Relaxed structures: Nd2CuO4

Films of Nd2CuO4 with (100) faces were cut to different thicknesses. Each has the bulk's composition, and bare surfaces. The in-plane lattice was held at the bulk's, and all atoms relaxed.

The (100) surface of Nd2CuO4 (I4/mmm), 3.9 Å film, spin-polarized, relaxed in PBEsol:
14
Lattice="11.7468 0 0 0 3.892 0 0 0 14.946" pbc="T T F"
O 0 0 6.481
O 2.82 0 6.515
O 8.926 0 6.515
Cu 5.873 1.946 6.452
O 5.873 0 6.559
Nd 1.673 1.946 6.777
Nd 10.074 1.946 6.777
Nd 4.2 0 8.169
Nd 7.547 0 8.169
O 0 1.946 8.387
O 3.053 1.946 8.431
O 8.694 1.946 8.431
Cu 0 0 8.494
O 5.873 1.946 8.465

The (100) surface of Nd2CuO4 (I4/mmm), 5.8 Å film, spin-polarized, relaxed in PBEsol:
21
Lattice="11.7468 0 0 0 3.892 0 0 0 16.892" pbc="T T F"
O 0 0 6.523
O 2.825 0 6.505
O 8.921 0 6.505
Cu 5.873 1.946 6.51
Nd 1.746 1.946 6.604
Nd 10 1.946 6.604
O 5.873 0 6.711
Cu 0 0 8.446
Nd 4.196 0 8.446
Nd 7.551 0 8.446
O 0 1.946 8.446
O 2.927 1.946 8.446
O 5.873 1.946 8.446
O 8.819 1.946 8.446
O 5.873 0 10.181
Nd 1.746 1.946 10.288
Nd 10 1.946 10.288
O 0 0 10.369
O 2.825 0 10.387
O 8.921 0 10.387
Cu 5.873 1.946 10.382
